Relaxed structures: ZnAl2GeN4

In ZnAl2GeN4, every Ge atom was replaced by Si, Sn or Hf. Each began in the structure of ZnAl2GeN4, and the atoms and the lattice relaxed within its symmetry.

ZnAl2GeN4 (I-42m), relaxed in PBEsol (VASP):
{"group": "I-42m", "cell": {"a": 4.464, "c": 8.733}, "sites": [["Al", "4d", 0, 0.5, 0.25], ["Ge", "2b", 0, 0, 0.5], ["N", "8i", 0.234, 0.234, 0.6303], ["Zn", "2a", 0, 0, 0]]}

ZnAl2GeN4 (I-42m), relaxed in optPBE-vdW (VASP):
{"group": "I-42m", "cell": {"a": 4.511, "c": 8.824}, "sites": [["Al", "4d", 0, 0.5, 0.25], ["Ge", "2b", 0, 0, 0.5], ["N", "8i", 0.2333, 0.2333, 0.6316], ["Zn", "2a", 0, 0, 0]]}

ZnAl2GeN4 (I-42m), relaxed in LDA (GPAW):
{"group": "I-42m", "cell": {"a": 4.426, "c": 8.683}, "sites": [["Al", "4d", 0, 0.5, 0.25], ["Ge", "2b", 0, 0, 0.5], ["N", "8i", 0.2363, 0.2363, 0.6299], ["Zn", "2a", 0, 0, 0]]}

ZnAl2GeN4 (I-42m), relaxed in HSE06 (VASP):
{"group": "I-42m", "cell": {"a": 4.462, "c": 8.717}, "sites": [["Al", "4d", 0, 0.5, 0.25], ["Ge", "2b", 0, 0, 0.5], ["N", "8i", 0.2323, 0.2323, 0.6307], ["Zn", "2a", 0, 0, 0]]}

ZnAl2SiN4 (I-42m), relaxed in PBEsol (VASP):
{"group": "I-42m", "cell": {"a": 4.409, "c": 8.521}, "sites": [["Al", "4d", 0, 0.5, 0.25], ["N", "8i", 0.2232, 0.2232, 0.6255], ["Si", "2b", 0, 0, 0.5], ["Zn", "2a", 0, 0, 0]]}

ZnAl2SiN4 (I-42m), relaxed in optPBE-vdW (VASP):
{"group": "I-42m", "cell": {"a": 4.453, "c": 8.578}, "sites": [["Al", "4d", 0, 0.5, 0.25], ["N", "8i", 0.2215, 0.2215, 0.6263], ["Si", "2b", 0, 0, 0.5], ["Zn", "2a", 0, 0, 0]]}

ZnAl2SiN4 (I-42m), relaxed in LDA (GPAW):
{"group": "I-42m", "cell": {"a": 4.368, "c": 8.48}, "sites": [["Al", "4d", 0, 0.5, 0.25], ["N", "8i", 0.225, 0.225, 0.6249], ["Si", "2b", 0, 0, 0.5], ["Zn", "2a", 0, 0, 0]]}

ZnAl2SnN4 (I-42m), relaxed in PBEsol (VASP):
{"group": "I-42m", "cell": {"a": 4.547, "c": 9.163}, "sites": [["Al", "4d", 0, 0.5, 0.25], ["N", "8i", 0.2477, 0.2477, 0.1381], ["Sn", "2b", 0, 0, 0.5], ["Zn", "2a", 0, 0, 0]]}

ZnAl2SnN4 (I-42m), relaxed in optPBE-vdW (VASP):
{"group": "I-42m", "cell": {"a": 4.593, "c": 9.282}, "sites": [["Al", "4d", 0, 0.5, 0.25], ["N", "8i", 0.2485, 0.2485, 0.1394], ["Sn", "2b", 0, 0, 0.5], ["Zn", "2a", 0, 0, 0]]}

ZnAl2SnN4 (I-42m), relaxed in LDA (GPAW):
{"group": "I-42m", "cell": {"a": 4.503, "c": 9.068}, "sites": [["Al", "4d", 0, 0.5, 0.25], ["N", "8i", 0.247, 0.247, 0.137], ["Sn", "2b", 0, 0, 0.5], ["Zn", "2a", 0, 0, 0]]}

ZnAl2SnN4 (I-42m), relaxed in HSE06 (VASP):
{"group": "I-42m", "cell": {"a": 4.542, "c": 9.166}, "sites": [["Al", "4d", 0, 0.5, 0.25], ["N", "8i", 0.2499, 0.2499, 0.1383], ["Sn", "2b", 0, 0, 0.5], ["Zn", "2a", 0, 0, 0]]}

ZnAl2HfN4 (I-42m), relaxed in PBEsol (VASP):
{"group": "I-42m", "cell": {"a": 4.492, "c": 9.357}, "sites": [["Al", "4d", 0, 0.5, 0.25], ["Hf", "2b", 0, 0, 0.5], ["N", "8i", 0.2495, 0.2495, 0.6367], ["Zn", "2a", 0, 0, 0]]}

ZnAl2HfN4 (I-42m), relaxed in optPBE-vdW (VASP):
{"group": "I-42m", "cell": {"a": 4.54, "c": 9.454}, "sites": [["Al", "4d", 0, 0.5, 0.25], ["Hf", "2b", 0, 0, 0.5], ["N", "8i", 0.248, 0.248, 0.6377], ["Zn", "2a", 0, 0, 0]]}

ZnAl2HfN4 (I-42m), relaxed in LDA (GPAW):
{"group": "I-42m", "cell": {"a": 4.453, "c": 9.278}, "sites": [["Al", "4d", 0, 0.5, 0.25], ["Hf", "2b", 0, 0, 0.5], ["N", "8i", 0.2485, 0.2485, 0.1361], ["Zn", "2a", 0, 0, 0]]}

ZnAl2HfN4 (I-42m), relaxed in HSE06 (VASP):
{"group": "I-42m", "cell": {"a": 4.5, "c": 9.355}, "sites": [["Al", "4d", 0, 0.5, 0.25], ["Hf", "2b", 0, 0, 0.5], ["N", "8i", 0.248, 0.248, 0.6373], ["Zn", "2a", 0, 0, 0]]}

ZnAl2SiN4 (I-42m), held on the lattice of ZnAl2GeN4, relaxed in PBEsol (VASP):
{"group": "I-42m", "cell": {"a": 4.464, "c": 8.733}, "sites": [["Al", "4d", 0, 0.5, 0.25], ["N", "8i", 0.222, 0.222, 0.6254], ["Si", "2b", 0, 0, 0.5], ["Zn", "2a", 0, 0, 0]]}

ZnAl2SiN4 (I-42m), held on the lattice of ZnAl2GeN4, relaxed in optPBE-vdW (VASP):
{"group": "I-42m", "cell": {"a": 4.511, "c": 8.824}, "sites": [["Al", "4d", 0, 0.5, 0.25], ["N", "8i", 0.2203, 0.2203, 0.6262], ["Si", "2b", 0, 0, 0.5], ["Zn", "2a", 0, 0, 0]]}

ZnAl2SiN4 (I-42m), held on the lattice of ZnAl2GeN4, relaxed in LDA (GPAW):
{"group": "I-42m", "cell": {"a": 4.426, "c": 8.683}, "sites": [["Al", "4d", 0, 0.5, 0.25], ["N", "8i", 0.2238, 0.2238, 0.6249], ["Si", "2b", 0, 0, 0.5], ["Zn", "2a", 0, 0, 0]]}

ZnAl2SiN4 (I-42m), held on the lattice of ZnAl2GeN4, relaxed in HSE06 (VASP):
{"group": "I-42m", "cell": {"a": 4.462, "c": 8.718}, "sites": [["Al", "4d", 0, 0.5, 0.25], ["N", "8i", 0.2206, 0.2206, 0.6258], ["Si", "2b", 0, 0, 0.5], ["Zn", "2a", 0, 0, 0]]}
